Relaxed structures: Pb4Sn3Te7

A uniaxial stress strained Pb4Sn3Te7 along [100]. Positive strain is tensile. Indices refer to the conventional cell of the ordered crystal (C2/m). On the cubic axes of the simpler crystal in which Sn and Pb aren't told apart, [100] is of the type <611>. The atoms and the rest of the lattice relaxed, so that the only stress is the imposed one.

Pb4Sn3Te7 (C2/m), +1% uniaxial strain along [100], relaxed in PBE (VASP):
{"group": "C2/m", "cell": {"a": 20.23, "b": 4.593, "c": 11.237, "beta": 111.9}, "sites": [["Pb", "4i", 0.0725, 0.5, 0.2149], ["Pb", "4i", 0.2163, 0.5, 0.6477], ["Sn", "2c", 0, 0, 0.5], ["Sn", "4i", 0.1409, 0, 0.9247], ["Te", "2a", 0, 0, 0], ["Te", "4i", 0.0707, 0.5, 0.7123], ["Te", "4i", 0.1419, 0, 0.4324], ["Te", "4i", 0.2137, 0.5, 0.1327]]}

Pb4Sn3Te7 (C2/m), +2% uniaxial strain along [100], relaxed in PBE (VASP):
{"group": "C2/m", "cell": {"a": 20.431, "b": 4.59, "c": 11.207, "beta": 111.78}, "sites": [["Pb", "4i", 0.0725, 0.5, 0.2149], ["Pb", "4i", 0.2163, 0.5, 0.6476], ["Sn", "2c", 0, 0, 0.5], ["Sn", "4i", 0.1409, 0, 0.9248], ["Te", "2a", 0, 0, 0], ["Te", "4i", 0.0707, 0.5, 0.7124], ["Te", "4i", 0.1418, 0, 0.4323], ["Te", "4i", 0.2137, 0.5, 0.1329]]}

Pb4Sn3Te7 (C2/m), +3% uniaxial strain along [100], relaxed in PBE (VASP):
{"group": "C2/m", "cell": {"a": 20.632, "b": 4.587, "c": 11.18, "beta": 111.71}, "sites": [["Pb", "4i", 0.0725, 0.5, 0.2149], ["Pb", "4i", 0.2162, 0.5, 0.6475], ["Sn", "2c", 0, 0, 0.5], ["Sn", "4i", 0.1409, 0, 0.9248], ["Te", "2a", 0, 0, 0], ["Te", "4i", 0.0708, 0.5, 0.7125], ["Te", "4i", 0.1417, 0, 0.4322], ["Te", "4i", 0.2136, 0.5, 0.1331]]}

Pb4Sn3Te7 (C2/m), +3% uniaxial strain along [100], other dimensions held, relaxed in PBE (VASP):
{"group": "C2/m", "cell": {"a": 20.631, "b": 4.597, "c": 11.318, "beta": 112.65}, "sites": [["Pb", "4i", 0.0721, 0.5, 0.2147], ["Pb", "4i", 0.2157, 0.5, 0.6471], ["Sn", "2c", 0, 0, 0.5], ["Sn", "4i", 0.1414, 0, 0.9251], ["Te", "2a", 0, 0, 0], ["Te", "4i", 0.0708, 0.5, 0.7125], ["Te", "4i", 0.1417, 0, 0.4322], ["Te", "4i", 0.2139, 0.5, 0.1332]]}
